Relaxed structures: Si

The outermost plane of Si on both faces of a (001) film of Si was replaced by Ge, In or Pb. The film has 15 atoms in its cell. They relaxed, at the in-plane lattice that an earlier step gave it.

A (001) film of Si, about 10 Å thick, relaxed in PBEsol (Quantum ESPRESSO):
15
Lattice="4.7665 0 0 0 4.7665 0 0 0 22.1181" pbc="T T F"
Si 2.383 2.383 6.676
Si 2.383 0 7.135
Si 0 0 7.799
Si 0 2.383 8.005
Si 2.383 2.383 9.076
Si 2.383 0 9.725
Si 0 0 10.267
Si 0 2.383 11.059
Si 2.383 2.383 11.852
Si 2.383 0 12.393
Si 0 0 13.043
Si 0 2.383 14.113
Si 2.383 2.383 14.319
Si 2.383 0 14.984
Si 0 0 15.442

A (001) film of Si, about 10 Å thick, with Ge for the outermost Si, relaxed in PBEsol (Quantum ESPRESSO):
15
Lattice="4.7665 0 0 0 4.7665 0 0 0 21.7638" pbc="T T F"
Ge 2.383 2.383 6.325
Si 2.383 0 7.002
Si 0 0 7.585
Si 0 2.383 8.017
Si 2.383 2.383 8.849
Si 2.383 0 9.531
Si 0 0 10.089
Si 0 2.383 10.882
Si 2.383 2.383 11.674
Si 2.383 0 12.233
Si 0 0 12.915
Si 0 2.383 13.746
Si 2.383 2.383 14.179
Si 2.383 0 14.762
Ge 0 0 15.439

A (001) film of Si, about 10 Å thick, with In for the outermost Si, relaxed in PBEsol (Quantum ESPRESSO):
15
Lattice="4.7665 0 0 0 4.7665 0 0 0 21.7638" pbc="T T F"
In 2.383 2.383 5.771
Si 2.383 0 6.952
Si 0 0 7.565
Si 0 2.383 8.188
Si 2.383 2.383 8.781
Si 2.383 0 9.495
Si 0 0 10.105
Si 0 2.383 10.882
Si 2.383 2.383 11.659
Si 2.383 0 12.269
Si 0 0 12.983
Si 0 2.383 13.576
Si 2.383 2.383 14.199
Si 2.383 0 14.812
In 0 0 15.992

A (001) film of Si, about 10 Å thick, with Pb for the outermost Si, relaxed in PBEsol (Quantum ESPRESSO):
15
Lattice="4.7665 0 0 0 4.7665 0 0 0 21.7638" pbc="T T F"
Pb 2.383 2.383 5.547
Si 2.383 0 6.969
Si 0 0 7.629
Si 0 2.383 8.278
Si 2.383 2.383 8.504
Si 2.383 0 9.416
Si 0 0 10.151
Si 0 2.383 10.882
Si 2.383 2.383 11.613
Si 2.383 0 12.348
Si 0 0 13.26
Si 0 2.383 13.485
Si 2.383 2.383 14.135
Si 2.383 0 14.795
Pb 0 0 16.217
